Relaxed structures: SrLaY2Co

One point defect at a time was put into SrLaY2Co: Sr vacancy; Y-on-Sr antisite. The perfect cell has 30 atoms. Its lattice was held, and the atoms relaxed.

SrLaY2Co (P4/mmm), relaxed in r2SCAN:
{"group": "P4/mmm", "cell": {"a": 5.548, "c": 5.35}, "sites": [["Co", "1d", 0.5, 0.5, 0.5], ["La", "1c", 0.5, 0.5, 0], ["Sr", "1a", 0, 0, 0], ["Y", "2e", 0, 0.5, 0.5]]}

SrLaY2Co (P4/mmm), relaxed in PBEsol:
{"group": "P4/mmm", "cell": {"a": 5.443, "c": 5.297}, "sites": [["Co", "1d", 0.5, 0.5, 0.5], ["La", "1c", 0.5, 0.5, 0], ["Sr", "1a", 0, 0, 0], ["Y", "2e", 0, 0.5, 0.5]]}

A neutral Sr vacancy in SrLaY2Co (P4/mmm), 30-atom cell, relaxed in r2SCAN:
{"group": "C2/m", "cell": {"a": 15.415, "b": 11.096, "c": 12.053, "beta": 106.55}, "sites": [["Co", "4e", 0.25, 0.25, 0], ["Co", "8j", 0.0839, 0.2495, 0.3294], ["La", "4h", 0, 0.2458, 0.5], ["La", "8j", 0.1621, 0.2433, 0.1636], ["Sr", "2b", 0, 0.5, 0], ["Sr", "4i", 0.1656, 0.5, 0.6619], ["Sr", "4i", 0.1762, 0, 0.6633], ["Y", "4f", 0.25, 0.25, 0.5], ["Y", "4i", 0.0773, 0, 0.3243], ["Y", "4i", 0.0776, 0.5, 0.3292], ["Y", "4i", 0.2492, 0, 0.9997], ["Y", "8j", 0.0852, 0.2429, 0.8341]]}

A neutral Sr vacancy in SrLaY2Co (P4/mmm), 30-atom cell, relaxed in PBEsol:
{"group": "C2/m", "cell": {"a": 15.19, "b": 10.886, "c": 11.91, "beta": 107.03}, "sites": [["Co", "4e", 0.25, 0.25, 0], ["Co", "8j", 0.0839, 0.2495, 0.3298], ["La", "4h", 0, 0.2469, 0.5], ["La", "8j", 0.1607, 0.2413, 0.162], ["Sr", "2b", 0, 0.5, 0], ["Sr", "4i", 0.1657, 0.5, 0.6629], ["Sr", "4i", 0.1759, 0, 0.6648], ["Y", "4f", 0.25, 0.25, 0.5], ["Y", "4i", 0.0778, 0, 0.3265], ["Y", "4i", 0.0782, 0.5, 0.3293], ["Y", "4i", 0.2497, 0, 0.999], ["Y", "8j", 0.0852, 0.2433, 0.8336]]}

A neutral Y-on-Sr antisite in SrLaY2Co (P4/mmm), 30-atom cell, relaxed in r2SCAN:
{"group": "C2/m", "cell": {"a": 15.415, "b": 11.096, "c": 12.053, "beta": 106.55}, "sites": [["Co", "4e", 0.25, 0.25, 0], ["Co", "8j", 0.0824, 0.2506, 0.3355], ["La", "4h", 0, 0.2546, 0.5], ["La", "8j", 0.1657, 0.2469, 0.1637], ["Sr", "2b", 0, 0.5, 0], ["Sr", "4i", 0.1626, 0, 0.6607], ["Sr", "4i", 0.1631, 0.5, 0.6754], ["Y", "2a", 0, 0, 0], ["Y", "4f", 0.25, 0.25, 0.5], ["Y", "4i", 0.0838, 0, 0.3242], ["Y", "4i", 0.088, 0.5, 0.3379], ["Y", "4i", 0.2412, 0, 0.995], ["Y", "8j", 0.0803, 0.2394, 0.8379]]}

A neutral Y-on-Sr antisite in SrLaY2Co (P4/mmm), 30-atom cell, relaxed in PBEsol:
{"group": "C2/m", "cell": {"a": 15.19, "b": 10.886, "c": 11.91, "beta": 107.03}, "sites": [["Co", "4e", 0.25, 0.25, 0], ["Co", "8j", 0.0826, 0.2504, 0.3351], ["La", "4h", 0, 0.2541, 0.5], ["La", "8j", 0.1646, 0.2459, 0.1632], ["Sr", "2b", 0, 0.5, 0], ["Sr", "4i", 0.1644, 0.5, 0.6748], ["Sr", "4i", 0.1646, 0, 0.6612], ["Y", "2a", 0, 0, 0], ["Y", "4f", 0.25, 0.25, 0.5], ["Y", "4i", 0.0827, 0, 0.3242], ["Y", "4i", 0.0867, 0.5, 0.3374], ["Y", "4i", 0.2416, 0, 0.9953], ["Y", "8j", 0.0808, 0.2399, 0.8375]]}
